Relaxed structures: Li2InGaSe4

One point defect at a time was put into Li2InGaSe4: Ga-on-Li antisite (site 1 of 2); In vacancy. The perfect cell has 40 atoms. Its lattice was held, and the atoms relaxed.

Li2InGaSe4 (I-4), relaxed in PBEsol:
{"group": "I-4", "cell": {"a": 5.892, "c": 11.241}, "sites": [["Ga", "2d", 0, 0.5, 0.75], ["In", "2b", 0, 0, 0.5], ["Li", "2a", 0, 0, 0], ["Li", "2c", 0, 0.5, 0.25], ["Se", "8g", 0.2348, 0.7465, 0.8692]]}

A neutral Ga-on-Li antisite (site 1 of 2) in Li2InGaSe4 (I-4), 40-atom cell, relaxed in r2SCAN:
{"group": "I-4", "cell": {"a": 13.26, "c": 11.294}, "sites": [["Ga", "2a", 0, 0, 0], ["Ga", "2c", 0, 0.5, 0.25], ["Ga", "8g", 0.104, 0.7965, 0.7442], ["In", "2b", 0, 0, 0.5], ["In", "8g", 0.0958, 0.3045, 0.0025], ["Li", "2d", 0, 0.5, 0.75], ["Li", "8g", 0.1032, 0.2985, 0.5005], ["Li", "8g", 0.1048, 0.7982, 0.2585], ["Se", "8g", 0.04, 0.644, 0.3715], ["Se", "8g", 0.0419, 0.1559, 0.6294], ["Se", "8g", 0.0568, 0.1596, 0.1494], ["Se", "8g", 0.058, 0.6557, 0.8679], ["Se", "8g", 0.2469, 0.7489, 0.6257]]}

A neutral Ga-on-Li antisite (site 1 of 2) in Li2InGaSe4 (I-4), 40-atom cell, relaxed in PBEsol:
{"group": "I-4", "cell": {"a": 13.176, "c": 11.241}, "sites": [["Ga", "2a", 0, 0, 0], ["Ga", "2c", 0, 0.5, 0.25], ["Ga", "8g", 0.1037, 0.7964, 0.7444], ["In", "2b", 0, 0, 0.5], ["In", "8g", 0.0959, 0.3051, 0.0027], ["Li", "2d", 0, 0.5, 0.75], ["Li", "8g", 0.1035, 0.2982, 0.5005], ["Li", "8g", 0.1052, 0.7983, 0.2582], ["Se", "8g", 0.039, 0.6457, 0.3708], ["Se", "8g", 0.0432, 0.1564, 0.6295], ["Se", "8g", 0.0554, 0.1578, 0.1479], ["Se", "8g", 0.0586, 0.6542, 0.868], ["Se", "8g", 0.2478, 0.7494, 0.6259]]}

A neutral In vacancy in Li2InGaSe4 (I-4), 40-atom cell, spin-polarized, relaxed in r2SCAN:
{"group": "I-4", "cell": {"a": 13.26, "c": 11.294}, "sites": [["Ga", "2c", 0, 0.5, 0.25], ["Ga", "8g", 0.1002, 0.8169, 0.7557], ["In", "8g", 0.1011, 0.3091, 0.9893], ["Li", "2a", 0, 0, 0], ["Li", "2d", 0, 0.5, 0.75], ["Li", "8g", 0.097, 0.8007, 0.2477], ["Li", "8g", 0.1053, 0.2944, 0.5061], ["Se", "8g", 0.0272, 0.0988, 0.6403], ["Se", "8g", 0.0392, 0.6454, 0.3735], ["Se", "8g", 0.0512, 0.1558, 0.1153], ["Se", "8g", 0.0575, 0.6607, 0.8588], ["Se", "8g", 0.2412, 0.758, 0.6353]]}

A neutral In vacancy in Li2InGaSe4 (I-4), 40-atom cell, spin-polarized, relaxed in PBEsol:
{"group": "I-4", "cell": {"a": 13.176, "c": 11.241}, "sites": [["Ga", "2c", 0, 0.5, 0.25], ["Ga", "8g", 0.1, 0.8176, 0.7545], ["In", "8g", 0.1008, 0.3088, 0.9896], ["Li", "2a", 0, 0, 0], ["Li", "2d", 0, 0.5, 0.75], ["Li", "8g", 0.0983, 0.8011, 0.2501], ["Li", "8g", 0.1052, 0.2935, 0.5086], ["Se", "8g", 0.027, 0.0971, 0.6364], ["Se", "8g", 0.0384, 0.6466, 0.374], ["Se", "8g", 0.0488, 0.1554, 0.1166], ["Se", "8g", 0.0579, 0.6604, 0.8577], ["Se", "8g", 0.2416, 0.2426, 0.3651]]}
